Relaxed structures: Hg2SO4

One point defect at a time was put into Hg2SO4: O vacancy (site 1 of 2); S vacancy; Hg vacancy. The perfect cell has 28 atoms. Its lattice was held, and the atoms relaxed.

Hg2SO4 (P2/c), relaxed in r2SCAN+D3(BJ) (VASP):
{"group": "P2/c", "cell": {"a": 6.336, "b": 4.394, "c": 8.363, "beta": 92.44}, "sites": [["Hg", "4g", 0.192, 0.0583, 0.4743], ["O", "4g", 0.3054, 0.3851, 0.7407], ["O", "4g", 0.4979, 0.2339, 0.3949], ["S", "2f", 0.5, 0.4381, 0.25]]}

Hg2SO4 (P2/c), relaxed in rev-vdW-DF2 (VASP):
{"group": "P2/c", "cell": {"a": 6.355, "b": 4.439, "c": 8.469, "beta": 92.54}, "sites": [["Hg", "4g", 0.1919, 0.0631, 0.473], ["O", "4g", 0.3037, 0.3839, 0.74], ["O", "4g", 0.4981, 0.2363, 0.3949], ["S", "2f", 0.5, 0.4405, 0.25]]}

Hg2SO4 (P2/c), relaxed in LDA (SIESTA):
{"group": "P2/c", "cell": {"a": 6.264, "b": 4.215, "c": 8.067, "beta": 94.41}, "sites": [["Hg", "4g", 0.1897, 0.0539, 0.4639], ["O", "4g", 0.2981, 0.362, 0.7387], ["O", "4g", 0.4973, 0.2386, 0.0981], ["S", "2f", 0.5, 0.4527, 0.25]]}

A neutral O vacancy (site 1 of 2) in Hg2SO4 (P2/c), 28-atom cell, relaxed in r2SCAN+D3(BJ) (VASP):
27
Lattice="-6.3356 4.3937 0.0012 6.3356 4.3937 -0.0012 0.3544 4.3937 -8.3552" pbc="T T T"
Hg 5.427 9.083 -8.26
Hg -0.935 9.131 -8.073
O 3.518 9.869 -7.501
O -2.98 9.748 -7.417
O -4.159 7.084 -6.362
S -2.893 6.359 -6.28
O 2.535 7.36 -6.332
O -1.702 7.201 -6.223
S 3.166 6.06 -6.078
O 4.5 6.154 -5.458
O -2.899 5.478 -5.07
Hg 1.451 4.817 -4.77
Hg 1.498 9.006 -4.397
Hg -0.895 4.06 -3.981
Hg -0.94 8.459 -3.917
O -2.985 7.884 -3.355
O 3.408 7.771 -3.312
O -4.342 6.202 -2.284
O 2.055 6.103 -2.235
S -3.108 6.962 -2.158
S 3.277 6.883 -2.108
O 4.51 6.109 -1.977
O -1.89 6.173 -2.039
O -3.168 3.391 -0.901
O 3.125 3.444 -0.929
Hg -5.155 4.085 -0.273
Hg 1.172 4.229 -0.226

A neutral O vacancy (site 1 of 2) in Hg2SO4 (P2/c), 28-atom cell, relaxed in rev-vdW-DF2 (VASP):
27
Lattice="-6.3551 4.4387 0.0081 6.3551 4.4387 -0.0081 0.3645 4.4387 -8.461" pbc="T T T"
Hg 5.451 9.197 -8.349
Hg -0.934 9.242 -8.17
O 3.529 9.98 -7.598
O -2.985 9.851 -7.507
S -2.893 6.434 -6.354
O -4.171 7.166 -6.435
O 2.533 7.437 -6.42
O -1.685 7.275 -6.294
S 3.186 6.134 -6.161
O 4.537 6.236 -5.547
O -2.896 5.541 -5.13
Hg 1.471 4.861 -4.821
Hg 1.51 9.121 -4.462
Hg -0.891 4.084 -4.018
Hg -0.94 8.545 -3.963
O 3.414 7.834 -3.363
O -2.992 7.959 -3.389
O 2.052 6.155 -2.27
O -4.361 6.26 -2.314
S -3.113 7.024 -2.179
O -1.881 6.233 -2.057
S 3.285 6.942 -2.141
O 4.534 6.169 -2.002
O -3.181 3.417 -0.914
O 3.138 3.464 -0.939
Hg -5.172 4.121 -0.282
Hg 1.171 4.255 -0.252

A neutral O vacancy (site 1 of 2) in Hg2SO4 (P2/c), 28-atom cell, relaxed in LDA (SIESTA):
27
Lattice="-6.2634 4.2146 0.1041 6.2634 4.2146 -0.1041 0.4861 4.2146 -8.0524" pbc="T T T"
Hg 5.513 8.6 -7.939
Hg -0.781 8.883 -7.685
O 3.619 9.493 -7.319
O -2.884 9.364 -7.15
O 2.529 7.18 -6.167
O -4.054 6.854 -6.055
S -2.738 6.162 -5.974
S 3.224 5.877 -5.898
O -1.542 7.036 -5.92
O 4.65 6.037 -5.406
O -2.735 5.268 -4.753
Hg 1.52 4.649 -4.572
Hg 1.521 8.616 -4.325
Hg -0.835 3.893 -3.843
Hg -0.902 8.181 -3.688
O 3.391 7.361 -3.359
O -2.967 7.578 -3.218
O 2.028 5.746 -2.172
O -4.299 5.828 -2.146
S 3.292 6.525 -2.096
O 4.549 5.743 -1.975
O -1.785 5.845 -1.952
S -3.051 6.615 -2.025
O 3.11 3.242 -0.86
O -3.051 3.258 -0.808
Hg -5.09 3.838 -0.258
Hg 1.159 4.131 -0.247

A neutral S vacancy in Hg2SO4 (P2/c), 28-atom cell, relaxed in r2SCAN+D3(BJ) (VASP):
{"group": "C2", "cell": {"a": 12.671, "b": 8.787, "c": 10.274, "beta": 125.59}, "sites": [["Hg", "4c", 0.0222, 0.8572, 0.7174], ["Hg", "4c", 0.0307, 0.3287, 0.7378], ["Hg", "4c", 0.2436, 0.409, 0.1888], ["Hg", "4c", 0.248, 0.3631, 0.777], ["O", "4c", 0.0363, 0.7083, 0.0769], ["O", "4c", 0.0379, 0.4663, 0.0809], ["O", "4c", 0.0684, 0.9933, 0.1465], ["O", "4c", 0.097, 0.1789, 0.998], ["O", "4c", 0.1581, 0.0789, 0.5011], ["O", "4c", 0.1661, 0.2692, 0.337], ["O", "4c", 0.1686, 0.5739, 0.5404], ["O", "4c", 0.1733, 0.7663, 0.377], ["S", "2a", 0, 0.0909, 0], ["S", "4c", 0.2457, 0.1639, 0.4795]]}

A neutral S vacancy in Hg2SO4 (P2/c), 28-atom cell, relaxed in rev-vdW-DF2 (VASP):
{"group": "C2", "cell": {"a": 12.71, "b": 8.877, "c": 10.36, "beta": 125.25}, "sites": [["Hg", "4c", 0.021, 0.8526, 0.717], ["Hg", "4c", 0.0273, 0.3289, 0.7318], ["Hg", "4c", 0.244, 0.4086, 0.188], ["Hg", "4c", 0.2487, 0.3664, 0.7796], ["O", "4c", 0.0367, 0.7116, 0.0765], ["O", "4c", 0.0377, 0.47, 0.0801], ["O", "4c", 0.0687, 0.9958, 0.1464], ["O", "4c", 0.0969, 0.1811, 0.9962], ["O", "4c", 0.1561, 0.0764, 0.4984], ["O", "4c", 0.1674, 0.5724, 0.5402], ["O", "4c", 0.1678, 0.2682, 0.3378], ["O", "4c", 0.1742, 0.7622, 0.376], ["S", "2a", 0, 0.0934, 0], ["S", "4c", 0.2457, 0.1614, 0.4793]]}

A neutral S vacancy in Hg2SO4 (P2/c), 28-atom cell, relaxed in LDA (SIESTA):
{"group": "C2", "cell": {"a": 12.529, "b": 8.429, "c": 9.826, "beta": 125.06}, "sites": [["Hg", "4c", 0.018, 0.3368, 0.7166], ["Hg", "4c", 0.0186, 0.8759, 0.7161], ["Hg", "4c", 0.2444, 0.418, 0.1825], ["Hg", "4c", 0.2497, 0.3425, 0.7874], ["O", "4c", 0.0386, 0.7184, 0.0798], ["O", "4c", 0.0392, 0.4741, 0.0829], ["O", "4c", 0.0754, 0.9994, 0.1542], ["O", "4c", 0.0967, 0.1922, 0.9894], ["O", "4c", 0.1532, 0.0685, 0.4976], ["O", "4c", 0.1668, 0.7515, 0.3689], ["O", "4c", 0.1685, 0.5517, 0.5483], ["O", "4c", 0.1717, 0.2702, 0.3324], ["S", "2a", 0, 0.1013, 0], ["S", "4c", 0.2476, 0.1526, 0.4762]]}

A neutral Hg vacancy in Hg2SO4 (P2/c), 28-atom cell, relaxed in r2SCAN+D3(BJ) (VASP):
27
Lattice="-6.3356 4.3937 0.0012 6.3356 4.3937 -0.0012 0.3544 4.3937 -8.3552" pbc="T T T"
Hg -1.012 8.857 -8.188
Hg 5.248 9.272 -8.085
O -2.915 9.761 -7.563
O 3.22 10.095 -7.336
O 4.809 7.153 -6.654
S 3.627 6.35 -6.411
O 2.367 7.101 -6.306
S -2.976 6.484 -6.075
O -1.767 7.291 -6.109
O -4.238 7.334 -5.975
O 3.84 5.541 -5.186
O -2.902 5.558 -4.933
Hg 1.924 4.507 -4.385
Hg 1.6 8.909 -4.325
Hg -0.831 8.484 -3.808
O 3.389 7.684 -3.401
O -2.792 7.702 -3.165
O 1.827 5.922 -2.699
S 3.076 6.748 -2.337
O -4.188 6.07 -2.095
O 4.212 5.885 -2.047
S -2.982 6.868 -1.92
O -1.748 6.15 -1.69
O 2.711 7.48 -1.086
O 3.116 3.449 -0.794
Hg -5.349 4.294 -0.342
Hg 1.08 3.862 -0.106

A neutral Hg vacancy in Hg2SO4 (P2/c), 28-atom cell, relaxed in rev-vdW-DF2 (VASP):
27
Lattice="-6.3551 4.4387 0.0081 6.3551 4.4387 -0.0081 0.3645 4.4387 -8.461" pbc="T T T"
Hg -1.016 8.97 -8.271
Hg 5.264 9.357 -8.18
O -2.927 9.872 -7.655
O 3.249 10.218 -7.43
O 4.824 7.24 -6.729
S 3.627 6.428 -6.494
O 2.351 7.178 -6.401
O -1.742 7.376 -6.168
S -2.963 6.561 -6.142
O -4.244 7.407 -6.042
O 3.844 5.612 -5.255
O -2.88 5.616 -4.994
Hg 1.942 4.564 -4.431
Hg 1.627 9.015 -4.395
Hg -0.813 8.538 -3.852
O 3.41 7.758 -3.439
O -2.795 7.775 -3.207
O 1.826 5.985 -2.711
S 3.099 6.815 -2.363
O 4.246 5.945 -2.071
O -4.226 6.139 -2.135
S -2.998 6.927 -1.952
O -1.758 6.194 -1.724
O 2.739 7.553 -1.092
O 3.125 3.471 -0.814
Hg -5.378 4.29 -0.36
Hg 1.073 3.901 -0.153

A neutral Hg vacancy in Hg2SO4 (P2/c), 28-atom cell, relaxed in LDA (SIESTA):
27
Lattice="-6.2634 4.2146 0.1041 6.2634 4.2146 -0.1041 0.4861 4.2146 -8.0524" pbc="T T T"
Hg -0.889 8.367 -7.904
Hg 5.395 8.93 -7.865
O -2.701 9.451 -7.271
O 3.243 9.608 -7.255
O 4.727 7.164 -6.309
S 3.703 6.134 -6.138
S -2.904 6.209 -5.891
O 2.283 6.655 -5.943
O -1.634 6.976 -5.903
O -4.162 7.117 -5.882
O 4.055 5.266 -4.975
O -2.888 5.315 -4.707
Hg 1.929 4.491 -4.414
Hg 1.576 8.466 -4.195
Hg -0.793 7.976 -3.512
O 3.524 7.437 -3.386
O -2.845 7.39 -3.088
O 1.876 5.739 -2.592
S 3.195 6.506 -2.3
O 4.335 5.597 -2.037
O -4.215 5.745 -1.95
S -2.975 6.547 -1.818
O -1.702 5.828 -1.662
O -3.359 3.059 -0.91
O 3.11 3.318 -0.778
Hg -5.189 4.145 -0.206
Hg 1.084 3.628 -0.053
